Relaxed structures: SnGeTe2

Biaxial strain was applied to SnGeTe2 in the (010) plane. Positive strain is tensile. Indices refer to the conventional cell of the ordered crystal (Pmn21). The atoms and the rest of the lattice relaxed, so that the only stress is the imposed one.

SnGeTe2 (Pmn21), relaxed in rVV10:
{"group": "Pmn2_1", "cell": {"a": 4.399, "b": 12.257, "c": 4.747}, "sites": [["Ge", "2a", 0, 0.6189, 0.1187], ["Sn", "2a", 0, 0.1314, 0.4074], ["Te", "2a", 0, 0.394, 0.0072], ["Te", "2a", 0, 0.8863, 0.4667]]}

SnGeTe2 (Pmn21), -0.8% biaxial strain in the (010) plane, relaxed in rVV10:
{"group": "Pmn2_1", "cell": {"a": 4.361, "b": 12.295, "c": 4.715}, "sites": [["Ge", "2a", 0, 0.6186, 0.1176], ["Sn", "2a", 0, 0.1317, 0.4089], ["Te", "2a", 0, 0.3937, 0.0107], ["Te", "2a", 0, 0.8867, 0.4628]]}

SnGeTe2 (Pmn21), +0.8% biaxial strain in the (010) plane, relaxed in rVV10:
{"group": "Pmn2_1", "cell": {"a": 4.432, "b": 12.199, "c": 4.791}, "sites": [["Ge", "2a", 0, 0.62, 0.119], ["Sn", "2a", 0, 0.1324, 0.4063], ["Te", "2a", 0, 0.3946, 0.0017], ["Te", "2a", 0, 0.8866, 0.473]]}

SnGeTe2 (Pmn21), +1.6% biaxial strain in the (010) plane, relaxed in rVV10:
{"group": "Pmn2_1", "cell": {"a": 4.467, "b": 12.159, "c": 4.829}, "sites": [["Ge", "2a", 0, 0.6206, 0.1206], ["Sn", "2a", 0, 0.1328, 0.4044], ["Te", "2a", 0, 0.395, 0.9981], ["Te", "2a", 0, 0.8866, 0.477]]}

SnGeTe2 (Pmn21), +1.6% biaxial strain in the (010) plane, other dimensions held, relaxed in rVV10:
{"group": "Pmn2_1", "cell": {"a": 4.467, "b": 12.244, "c": 4.829}, "sites": [["Ge", "2a", 0, 0.6191, 0.1217], ["Sn", "2a", 0, 0.1311, 0.4034], ["Te", "2a", 0, 0.3946, 0.0002], ["Te", "2a", 0, 0.8866, 0.4746]]}
